BiSbFe2O6 (R3)

The starting structure is that of BiFeO3 (R3c), with half of the Bi replaced by Sb in one ordered arrangement.

We optimised the atoms and lattice with plane-wave PBEsol in VASP, keeping the symmetry. We then ran LDA+U (GPAW; U = 4.0 eV on Fe 3d) on the result. For comparison we relaxed it with the machine-learned potential SevenNet-l3i5.

Computing times, on virtual CPUs of a shared server
Method | k-points | One run
PBEsol (VASP) | 7×7×7 | not given
LDA+U (GPAW) | 7×7×7 | 4.1 min on 8 CPUs
r2SCAN (VASP) | 7×7×7 | not given
SevenNet-l3i5 | n/a | under 1 s on 1 CPU
One run is the wall time to compute the 10-atom cell from scratch, at fixed geometry with those k-points, plus any analysis of its bands, orbitals and charges, which differs between methods.

The density of states is a broadened average over interpolated bands, and can be 20% or more from the value at the Fermi level itself. Spin-orbit coupling is left out of the properties listed below, though the crystal holds Bi. Bulk BiSbFe2O6 was computed with parallel spins. At its relaxed geometry under PBEsol, one antiparallel start ends about 45 meV per magnetic atom higher, and no other order was tried.

The crystal is trigonal (R3). Its primitive cell in POSCAR format:
BiSbFe2O6
1.0
2.72 -1.5704 -4.5155
-2.72 -1.5704 -4.5155
0 3.1408 -4.5155
O Fe Sb Bi
6 2 1 1
Direct
0.0174 0.8938 0.4351
0.8938 0.4351 0.0174
0.4351 0.0174 0.8938
0.5288 0.9373 0.4089
0.9373 0.4089 0.5288
0.4089 0.5288 0.9373
0.226 0.226 0.226
0.709 0.709 0.709
0.0067 0.0067 0.0067
0.4909 0.4909 0.4909

Property | Method and value
Band gap (eV) | PBEsol gives 0.00, LDA+U gives 0.72
Formation energy (eV/atom) | PBEsol gives −1.263
Spin moment per atom (μB) | PBEsol gives 0.60, LDA+U gives 1.00
Volume per atom (Å³) | PBEsol gives 11.57, SevenNet-l3i5 gives 12.27
Bulk modulus (GPa) | SevenNet-l3i5 gives 115
Density of states at E_F (states/eV per atom) | PBEsol gives 0.43

It has no band gap in PBEsol, and the states at the Fermi level are mainly Fe d.

At 0 K, SevenNet-l3i5 finds no imaginary vibration in a supercell of 80 atoms.